Crystal record: Cu4Mg4AsP3 (P-43m)

Cu4Mg4AsP3 was built from LiZnAs (F-43m) by replacing 75% of the As by P in an ordered pattern, then replacing Li by Cu, then replacing Zn by Mg.

Method
The geometry is from PBE (420 eV cutoff) under symmetry constraints. Single-point runs followed with the hybrid HSEsol. Values from the machine-learned potential MACE-MPA-0 and r2SCAN follow a separate relaxation.

Computing times, on virtual CPUs of a shared Intel Xeon (Granite Rapids) server
Method | k-points | One run
PBE | 5×5×5 | 50 s on 1 CPU
r2SCAN | 5×5×5 | 38 s on 1 CPU
HSEsol | 3×3×3 | 4.2 min on 1 CPU
MACE-MPA-0 | n/a | under 1 s on 1 CPU
One run is the wall time to compute the 12-atom cell from scratch, at fixed geometry with those k-points, plus any analysis of its bands, orbitals and charges, which differs between methods.

The formation energy's elemental references include orthorhombic P.

Structure
The crystal is cubic, P-43m (No. 215), with a = 5.891 Å. Its sites are Cu 4e (0.257, 0.257, 0.743); Mg 4e (0.253, 0.253, 0.253); P 3c (0, 1/2, 1/2); As 1a (0, 0, 0).

Stability
At 0 K, MACE-MPA-0 finds no imaginary vibration at the zone centre.

Properties
Band gap (eV): PBE gives 0.50, HSEsol gives 1.21, r2SCAN gives 0.87
Formation energy (eV/atom): PBE gives −0.361, MACE-MPA-0 gives −0.335, r2SCAN gives −0.435
Volume per atom (Å³): PBE gives 17.03, MACE-MPA-0 gives 16.72, r2SCAN gives 16.64
Bulk modulus (GPa): MACE-MPA-0 gives 78
Harmonic-mean electron mass (m_e): PBE gives 0.073, r2SCAN gives 0.367
Harmonic-mean hole mass (m_e): PBE gives 0.17, r2SCAN gives 0.25

In PBE the gap is direct; the valence edge is mainly P p and Cu d; the conduction edge is mainly P s and Cu s.